Relaxed structures: TaNbN2

In TaNbN2, every N atom was replaced by C or P. Each began in the structure of TaNbN2, and the atoms and the lattice relaxed within its symmetry.

TaNbN2 (Pmmn), unstable to distortion according to a learned potential, relaxed in r2SCAN (VASP):
{"group": "Pmmn", "origin": 2, "cell": {"a": 3.081, "b": 4.343, "c": 6.409}, "sites": [["N", "2a", 0.25, 0.25, 0.4035], ["N", "2a", 0.25, 0.25, 0.8935], ["Nb", "2b", 0.25, 0.75, 0.8492], ["Ta", "2b", 0.25, 0.75, 0.3479]]}

TaNbC2 (Pmmn), relaxed in PBE (VASP):
{"group": "Pmmn", "origin": 2, "cell": {"a": 3.169, "b": 4.482, "c": 6.338}, "sites": [["C", "2a", 0.25, 0.25, 0.3776], ["C", "2a", 0.25, 0.25, 0.8721], ["Nb", "2b", 0.25, 0.75, 0.8777], ["Ta", "2b", 0.25, 0.75, 0.3728]]}

TaNbP2 (Pmmn), unstable to distortion according to a learned potential, relaxed in PBE (VASP):
{"group": "Pmmn", "origin": 2, "cell": {"a": 3.46, "b": 4.903, "c": 7.643}, "sites": [["Nb", "2b", 0.25, 0.75, 0.824], ["P", "2a", 0.25, 0.25, 0.4176], ["P", "2a", 0.25, 0.25, 0.9148], ["Ta", "2b", 0.25, 0.75, 0.3242]]}

TaNbC2 (Pmmn), held on the lattice of TaNbN2, relaxed in r2SCAN (VASP):
{"group": "Pmmn", "origin": 2, "cell": {"a": 3.082, "b": 4.343, "c": 6.408}, "sites": [["C", "2a", 0.25, 0.25, 0.3778], ["C", "2a", 0.25, 0.25, 0.8721], ["Nb", "2b", 0.25, 0.75, 0.8761], ["Ta", "2b", 0.25, 0.75, 0.374]]}

TaNbC2 (Pmmn), held on the lattice of TaNbN2, relaxed in PBE (VASP):
{"group": "Pmmn", "origin": 2, "cell": {"a": 3.097, "b": 4.365, "c": 6.395}, "sites": [["C", "2a", 0.25, 0.25, 0.3772], ["C", "2a", 0.25, 0.25, 0.8728], ["Nb", "2b", 0.25, 0.75, 0.8761], ["Ta", "2b", 0.25, 0.75, 0.374]]}
